Relaxed structures: CrIr2Pd

Films of CrIr2Pd were cut with (10-10) or (11-20) faces. Each has the bulk's composition, and bare surfaces. The in-plane lattice was held at the bulk's, and all atoms relaxed.

CrIr2Pd (R-3m), relaxed in r2SCAN:
{"group": "R-3m", "cell": {"a": 2.687, "c": 26.347}, "sites": [["Cr", "3a", 0, 0, 0], ["Ir", "6c", 0, 0, 0.2565], ["Pd", "3b", 0, 0, 0.5]]}

CrIr2Pd (R-3m), relaxed in PBEsol:
{"group": "R-3m", "cell": {"a": 2.675, "c": 26.182}, "sites": [["Cr", "3a", 0, 0, 0], ["Ir", "6c", 0, 0, 0.2561], ["Pd", "3b", 0, 0, 0.5]]}

The (10-10) surface of CrIr2Pd (R-3m), 7.7 Å film, relaxed in r2SCAN:
40
Lattice="26.3435 0 0 0 2.6872 0 0 0 19.9506" pbc="T T F"
Ir 15.885 1.344 6.213
Pd 22.299 1.344 6.464
Ir 2.033 1.344 6.931
Cr 8.943 1.344 6.908
Cr 17.724 0 7.232
Pd 13.344 1.344 7.295
Ir 10.994 0 7.428
Pd 4.382 0 7.571
Ir 24.471 0 7.582
Ir 19.771 1.344 7.836
Ir 6.728 1.344 7.989
Cr 0.134 1.344 8.074
Ir 15.592 0 8.463
Cr 8.809 0 8.635
Pd 22.011 0 8.795
Ir 2.025 0 9.238
Cr 17.615 1.344 9.169
Ir 10.76 1.344 9.696
Ir 24.359 1.344 9.818
Pd 13.164 0 9.865
Ir 19.547 0 10.132
Pd 4.398 1.344 10.086
Ir 6.802 0 10.254
Ir 15.537 1.344 10.713
Cr 26.291 0 10.781
Pd 21.895 1.344 11.155
Cr 8.753 1.344 11.316
Ir 1.971 1.344 11.488
Cr 17.428 0 11.876
Ir 10.834 0 11.961
Ir 24.135 0 12.114
Pd 13.18 1.344 12.38
Ir 19.435 1.344 12.369
Ir 6.568 1.344 12.523
Pd 4.219 0 12.655
Cr 26.182 1.344 12.719
Cr 8.619 0 13.042
Ir 15.53 0 13.02
Pd 21.607 0 13.487
Ir 1.677 0 13.737

The (10-10) surface of CrIr2Pd (R-3m), 7.7 Å film, relaxed in PBEsol:
40
Lattice="26.1819 0 0 0 2.6753 0 0 0 19.9506" pbc="T T F"
Ir 15.693 1.338 6.346
Pd 22.076 1.338 6.492
Ir 1.995 1.338 6.841
Cr 8.773 1.338 6.912
Cr 17.546 0 7.304
Ir 10.829 0 7.377
Pd 4.323 0 7.467
Ir 24.256 0 7.535
Pd 13.182 1.338 7.5
Ir 19.598 1.338 7.891
Cr 0.092 1.338 8.049
Ir 6.614 1.338 8.042
Ir 15.458 0 8.581
Cr 8.715 0 8.679
Pd 21.846 0 8.805
Ir 2.031 0 9.124
Cr 17.485 1.338 9.314
Ir 10.724 1.338 9.642
Ir 24.183 1.338 9.768
Pd 4.372 1.338 9.944
Pd 13.083 0 10.007
Ir 19.453 0 10.182
Ir 6.731 0 10.308
Cr 26.152 0 10.637
Ir 15.424 1.338 10.827
Pd 21.791 1.338 11.145
Cr 8.739 1.338 11.271
Ir 1.997 1.338 11.37
Ir 10.84 0 11.909
Cr 17.362 0 11.902
Ir 24.039 0 12.06
Ir 19.381 1.338 12.415
Pd 4.273 0 12.451
Pd 13.131 1.338 12.483
Ir 6.626 1.338 12.574
Cr 26.09 1.338 12.647
Cr 8.681 0 13.039
Ir 15.46 0 13.11
Pd 21.561 0 13.459
Ir 1.762 0 13.605

The (11-20) surface of CrIr2Pd (R-3m), 13.4 Å film, relaxed in r2SCAN:
40
Lattice="8.9172 0.0026 0 -0.8111 4.5832 0 0 0 25.0388" pbc="T T F"
Pd 4.459 0.001 6.341
Ir 1.827 1.155 6.619
Ir 6.279 3.43 6.619
Cr -0.406 2.292 6.786
Cr 0 0 7.734
Pd 4.053 2.293 7.651
Ir 6.61 1.154 7.786
Ir 1.496 3.432 7.786
Cr -0.406 2.292 9.027
Pd 4.459 0.001 9.09
Ir 1.85 1.119 9.205
Ir 6.256 3.466 9.205
Ir 6.681 1.168 10.511
Pd 4.053 2.293 10.454
Ir 1.425 3.418 10.511
Cr 0 0 10.606
Pd 4.459 0.001 11.822
Ir 1.872 1.125 11.846
Ir 6.234 3.461 11.846
Cr -0.406 2.292 11.909
Cr 0 0 13.13
Ir 6.639 1.169 13.193
Pd 4.053 2.293 13.216
Ir 1.467 3.417 13.193
Cr -0.406 2.292 14.433
Ir 1.831 1.126 14.528
Ir 6.276 3.46 14.528
Pd 4.459 0.001 14.585
Ir 6.661 1.175 15.833
Ir 1.445 3.411 15.833
Pd 4.053 2.293 15.949
Cr 0 0 16.011
Ir 1.901 1.14 17.253
Cr -0.406 2.292 17.305
Ir 6.205 3.446 17.253
Pd 4.459 0.001 17.388
Cr 0 0 18.253
Ir 6.684 1.139 18.42
Ir 1.422 3.447 18.42
Pd 4.053 2.293 18.697

The (11-20) surface of CrIr2Pd (R-3m), 13.4 Å film, relaxed in PBEsol:
40
Lattice="8.8629 0 0 -0.8075 4.5628 0 0 0 25.0388" pbc="T T F"
Pd 4.431 0 6.405
Ir 1.823 1.147 6.638
Ir 6.233 3.416 6.638
Cr -0.404 2.281 6.811
Pd 4.028 2.281 7.694
Cr 0 0 7.785
Ir 6.565 1.152 7.815
Ir 1.49 3.411 7.815
Pd 4.431 0 9.125
Cr -0.404 2.281 9.095
Ir 1.861 1.114 9.215
Ir 6.194 3.448 9.215
Ir 6.618 1.159 10.523
Pd 4.028 2.281 10.477
Ir 1.437 3.403 10.523
Cr 0 0 10.573
Pd 4.431 0 11.832
Ir 1.864 1.117 11.849
Ir 6.191 3.446 11.849
Cr -0.404 2.281 11.886
Cr 0 0 13.153
Ir 6.595 1.164 13.19
Pd 4.028 2.281 13.207
Ir 1.46 3.399 13.19
Ir 1.841 1.122 14.516
Cr -0.404 2.281 14.465
Ir 6.215 3.441 14.516
Pd 4.431 0 14.561
Ir 6.598 1.167 15.824
Ir 1.457 3.396 15.824
Cr 0 0 15.944
Pd 4.028 2.281 15.914
Ir 1.894 1.129 17.223
Ir 6.161 3.434 17.223
Pd 4.431 0 17.345
Cr -0.404 2.281 17.253
Cr 0 0 18.227
Ir 6.636 1.134 18.4
Ir 1.419 3.428 18.4
Pd 4.028 2.281 18.633
